Crystal record: TaNb2C3 (Amm2)

This crystal was modelled from TaNb2N3 (Amm2; itself made from NbN by substitution) by replacing N by C.

PBE: plane-wave DFT, gave the structure
PET-OMat-S: machine-learned potential, relaxed for itself
r2SCAN: meta-GGA DFT, relaxed for itself

Computing times, on virtual CPUs of a shared Intel Xeon (Granite Rapids) server
Method | k-points | One run
PBE | 12×12×12 | 4.5 min on 1 CPU
r2SCAN | 12×12×12 | 2.5 min on 1 CPU
PET-OMat-S | n/a | under 1 s on 1 CPU
One run is the wall time to compute the 6-atom cell from scratch, at fixed geometry with those k-points, plus any analysis of its bands, orbitals and charges, which differs between methods.

The density of states is a broadened average over interpolated bands, and can be 20% or more from the value at the Fermi level itself. The formation energy's elemental references include diamond-cubic C.

The crystal is orthorhombic (Amm2). Its primitive cell in POSCAR format:
TaNb2C3
1.0
-2.8761 0 0
0 3.0549 0
0 -1.5275 -7.9412
C Nb Ta
3 2 1
Direct
0 0.4435 0.8869
0 0.111 0.222
0 0.7789 0.5578
0.5 0.5557 0.1114
0.5 0.2221 0.4441
0.5 0.8888 0.7777

Method | Formation energy (eV/atom) | Volume per atom (Å³) | Bulk modulus (GPa) | Density of states at E_F (states/eV per atom)
PBE | −0.214 | 11.63 | n/a | 0.82
PET-OMat-S | −0.168 | 11.70 | 267 | n/a
r2SCAN | −0.271 | 11.57 | n/a | 0.77

It has no band gap in PBE, and the states at the Fermi level are mainly Nb d, Ta d and C p.

At 0 K, PET-OMat-S finds no imaginary vibration in a supercell of 24 atoms.